Relaxed structures: In3Ga2AsSb4

Films of In3Ga2AsSb4 with (100) faces were cut to different thicknesses. Each has the bulk's composition, and bare surfaces. Indices refer to the conventional cell of the ordered crystal (Imm2). On the tetragonal axes of the simpler crystal in which Ga and In aren't told apart, (100) is of the type {100}. The in-plane lattice was held at the bulk's, and all atoms relaxed.

In3Ga2AsSb4 (Imm2), relaxed in r2SCAN+D4:
{"group": "Imm2", "cell": {"a": 4.436, "b": 4.436, "c": 31.395}, "sites": [["As", "2b", 0, 0.5, 0.3527], ["Ga", "2a", 0, 0, 0.0011], ["Ga", "2a", 0, 0, 0.596], ["In", "2a", 0, 0, 0.1976], ["In", "2a", 0, 0, 0.3998], ["In", "2a", 0, 0, 0.8055], ["Sb", "2b", 0, 0.5, 0.1432], ["Sb", "2b", 0, 0.5, 0.5486], ["Sb", "2b", 0, 0.5, 0.7515], ["Sb", "2b", 0, 0.5, 0.9541]]}

The (100) surface of In3Ga2AsSb4 (Imm2), 4.4 Å film, relaxed in r2SCAN:
20
Lattice="31.5308 0 0 0 4.4541 0 0 0 15.2232" pbc="T T F"
Sb 8.081 0 5.936
Sb 1.669 0 6.024
Sb 14.531 0 6.33
Sb 27.157 0 6.299
As 20.692 0 6.454
In 9.264 2.227 7.13
In 2.892 2.227 7.175
Ga 28.222 2.227 7.316
Ga 15.535 2.227 7.413
In 21.727 2.227 7.468
In 5.962 0 7.755
Ga 31.301 0 7.811
Ga 12.457 0 7.907
In 18.658 0 8.048
In 25.03 0 8.093
As 4.927 2.227 8.769
Sb 11.392 2.227 8.925
Sb 30.296 2.227 8.894
Sb 17.434 2.227 9.199
Sb 23.846 2.227 9.287

The (100) surface of In3Ga2AsSb4 (Imm2), 4.4 Å film, relaxed in PBEsol:
20
Lattice="31.33 0 0 0 4.4379 0 0 0 15.2232" pbc="T T F"
Sb 8.02 0 5.946
Sb 1.665 0 6.017
Sb 14.458 0 6.306
Sb 26.998 0 6.309
As 20.552 0 6.428
In 9.197 2.219 7.142
In 2.867 2.219 7.188
Ga 28.047 2.219 7.344
Ga 15.438 2.219 7.412
In 21.575 2.219 7.46
In 5.91 0 7.763
Ga 31.103 0 7.811
Ga 12.382 0 7.879
In 18.532 0 8.036
In 24.862 0 8.081
As 4.887 2.219 8.796
Sb 11.333 2.219 8.914
Sb 30.123 2.219 8.918
Sb 17.33 2.219 9.206
Sb 23.685 2.219 9.277

The (100) surface of In3Ga2AsSb4 (Imm2), 4.4 Å film, relaxed in r2SCAN+D4:
20
Lattice="31.3898 0 0 0 4.4359 0 0 0 15.2232" pbc="T T F"
Sb 8.048 0 5.927
Sb 1.651 0 6.019
Sb 14.46 0 6.311
Sb 27.039 0 6.285
As 20.599 0 6.446
In 9.231 2.218 7.13
In 2.878 2.218 7.176
Ga 28.1 2.218 7.314
Ga 15.462 2.218 7.403
In 21.635 2.218 7.467
In 5.94 0 7.757
Ga 31.157 0 7.82
Ga 12.405 0 7.909
In 18.572 0 8.047
In 24.926 0 8.093
As 4.904 2.218 8.777
Sb 11.344 2.218 8.939
Sb 30.155 2.218 8.912
Sb 17.346 2.218 9.204
Sb 23.743 2.218 9.297

The (100) surface of In3Ga2AsSb4 (Imm2), 6.7 Å film, relaxed in r2SCAN:
30
Lattice="31.5308 0 0 0 4.4541 0 0 0 17.4464" pbc="T T F"
Sb 7.721 0 6.126
Sb 27.037 0 6.19
Sb 1.445 0 6.262
Sb 14.142 0 6.31
As 20.406 0 6.315
In 9.217 2.227 6.87
In 21.725 2.227 6.886
Ga 28.295 2.227 6.946
In 2.966 2.227 6.951
Ga 15.448 2.227 6.975
Ga 0.316 0 8.723
In 6.468 0 8.723
Ga 12.931 0 8.723
In 19.216 0 8.723
In 25.671 0 8.723
As 4.925 2.227 8.723
Sb 11.367 2.227 8.723
Sb 17.445 2.227 8.723
Sb 23.9 2.227 8.723
Sb 30.271 2.227 8.723
In 2.966 2.227 10.495
Ga 15.448 2.227 10.471
Ga 28.295 2.227 10.501
In 9.217 2.227 10.576
In 21.725 2.227 10.56
Sb 14.142 0 11.136
As 20.406 0 11.132
Sb 1.445 0 11.185
Sb 7.721 0 11.32
Sb 27.037 0 11.256

The (100) surface of In3Ga2AsSb4 (Imm2), 6.7 Å film, relaxed in PBEsol:
30
Lattice="31.33 0 0 0 4.4379 0 0 0 17.4464" pbc="T T F"
Sb 7.665 0 6.132
Sb 26.852 0 6.194
Sb 1.427 0 6.262
Sb 14.043 0 6.31
As 20.268 0 6.313
In 9.15 2.219 6.898
In 21.583 2.219 6.909
In 2.941 2.219 6.97
Ga 15.343 2.219 6.994
Ga 28.104 2.219 6.967
Ga 0.337 0 8.723
In 6.447 0 8.723
Ga 12.869 0 8.723
In 19.116 0 8.723
In 25.523 0 8.723
As 4.906 2.219 8.723
Sb 11.307 2.219 8.723
Sb 17.349 2.219 8.723
Sb 23.759 2.219 8.723
Sb 30.092 2.219 8.723
In 2.941 2.219 10.476
In 9.15 2.219 10.549
Ga 15.343 2.219 10.453
In 21.583 2.219 10.537
Ga 28.104 2.219 10.48
Sb 14.043 0 11.136
As 20.268 0 11.134
Sb 1.427 0 11.184
Sb 7.665 0 11.314
Sb 26.852 0 11.252

The (100) surface of In3Ga2AsSb4 (Imm2), 6.7 Å film, relaxed in r2SCAN+D4:
30
Lattice="31.3898 0 0 0 4.4359 0 0 0 17.4464" pbc="T T F"
Sb 7.679 0 6.123
Sb 26.914 0 6.186
Sb 1.43 0 6.259
Sb 14.072 0 6.307
As 20.309 0 6.312
In 2.956 2.218 6.949
In 9.178 2.218 6.868
In 21.632 2.218 6.884
Ga 28.172 2.218 6.944
Ga 15.379 2.218 6.975
Ga 0.32 0 8.723
In 6.445 0 8.723
Ga 12.877 0 8.723
In 19.135 0 8.723
In 25.566 0 8.723
As 4.903 2.218 8.723
Sb 11.317 2.218 8.723
Sb 17.366 2.218 8.723
Sb 23.796 2.218 8.723
Sb 30.137 2.218 8.723
In 2.956 2.218 10.497
Ga 15.379 2.218 10.472
Ga 28.172 2.218 10.502
In 9.178 2.218 10.578
In 21.632 2.218 10.562
Sb 14.072 0 11.139
As 20.309 0 11.135
Sb 1.43 0 11.188
Sb 7.679 0 11.324
Sb 26.914 0 11.26

The (100) surface of In3Ga2AsSb4 (Imm2), 8.9 Å film, relaxed in r2SCAN:
40
Lattice="31.5308 0 0 0 4.4541 0 0 0 19.6696" pbc="T T F"
Sb 7.727 0 6.119
Sb 27.07 0 6.104
As 20.368 0 6.214
Sb 1.45 0 6.326
Sb 14.172 0 6.278
In 21.63 2.227 6.899
In 9.155 2.227 7.008
Ga 28.226 2.227 7.011
Ga 15.412 2.227 7.057
In 2.868 2.227 7.234
In 19.104 0 8.545
In 25.515 0 8.492
Ga 0.114 0 8.637
In 6.369 0 8.622
Ga 12.844 0 8.601
Sb 23.795 2.227 8.687
Sb 11.334 2.227 8.777
Sb 17.385 2.227 8.789
Sb 30.128 2.227 8.838
As 4.877 2.227 8.903
Sb 14.362 0 10.831
As 20.642 0 10.766
Sb 1.62 0 10.88
Sb 27.099 0 10.893
Sb 8.029 0 10.983
Ga 15.88 2.227 11.032
In 22.134 2.227 11.047
In 3.338 2.227 11.125
Ga 28.609 2.227 11.068
In 9.749 2.227 11.178
In 18.633 0 12.436
Ga 31.177 0 12.613
Ga 12.46 0 12.658
In 24.921 0 12.661
In 5.864 0 12.77
Sb 17.216 2.227 13.344
Sb 29.938 2.227 13.391
As 4.603 2.227 13.456
Sb 11.304 2.227 13.566
Sb 23.492 2.227 13.55

The (100) surface of In3Ga2AsSb4 (Imm2), 8.9 Å film, relaxed in PBEsol:
40
Lattice="31.33 0 0 0 4.4379 0 0 0 19.6696" pbc="T T F"
Sb 7.686 0 6.117
Sb 26.877 0 6.113
As 20.235 0 6.229
Sb 1.437 0 6.323
Sb 14.09 0 6.28
In 21.486 2.219 6.944
In 9.092 2.219 7.038
Ga 28.022 2.219 7.038
Ga 15.314 2.219 7.085
In 2.833 2.219 7.262
In 25.357 0 8.504
Ga 0.111 0 8.627
In 6.338 0 8.608
Ga 12.772 0 8.596
In 18.99 0 8.561
Sb 23.649 2.219 8.716
Sb 11.272 2.219 8.787
Sb 17.283 2.219 8.817
Sb 29.935 2.219 8.848
As 4.857 2.219 8.902
Sb 14.27 0 10.821
As 20.522 0 10.767
Sb 1.618 0 10.853
Sb 26.937 0 10.883
Sb 7.984 0 10.954
Ga 15.776 2.219 11.043
In 3.325 2.219 11.109
In 22.003 2.219 11.062
Ga 28.437 2.219 11.074
In 9.692 2.219 11.166
In 18.498 0 12.408
Ga 12.357 0 12.631
In 24.757 0 12.631
Ga 30.979 0 12.584
In 5.821 0 12.726
Sb 17.102 2.219 13.347
As 4.57 2.219 13.441
Sb 29.755 2.219 13.389
Sb 11.212 2.219 13.557
Sb 23.351 2.219 13.552

The (100) surface of In3Ga2AsSb4 (Imm2), 8.9 Å film, relaxed in r2SCAN+D4:
40
Lattice="31.3898 0 0 0 4.4359 0 0 0 19.6696" pbc="T T F"
Sb 7.679 0 6.125
Sb 26.959 0 6.096
As 20.273 0 6.199
Sb 1.441 0 6.329
Sb 14.098 0 6.273
In 21.535 2.218 6.892
In 9.109 2.218 7.021
Ga 28.11 2.218 7.015
Ga 15.338 2.218 7.056
In 2.857 2.218 7.247
In 19.019 0 8.531
In 25.409 0 8.48
Ga 0.118 0 8.641
In 6.343 0 8.633
Ga 12.786 0 8.6
Sb 23.691 2.218 8.682
Sb 11.281 2.218 8.788
Sb 17.305 2.218 8.788
Sb 29.996 2.218 8.849
As 4.855 2.218 8.923
As 20.55 0 10.747
Sb 14.301 0 10.821
Sb 1.61 0 10.882
Sb 26.976 0 10.881
Sb 7.996 0 10.988
Ga 15.813 2.218 11.028
In 22.038 2.218 11.037
In 3.324 2.218 11.139
Ga 28.481 2.218 11.07
In 9.714 2.218 11.19
In 18.552 0 12.422
In 24.804 0 12.649
Ga 31.033 0 12.613
Ga 12.415 0 12.655
In 5.84 0 12.777
Sb 17.136 2.218 13.34
Sb 29.793 2.218 13.396
As 4.578 2.218 13.471
Sb 23.374 2.218 13.544
Sb 11.264 2.218 13.574
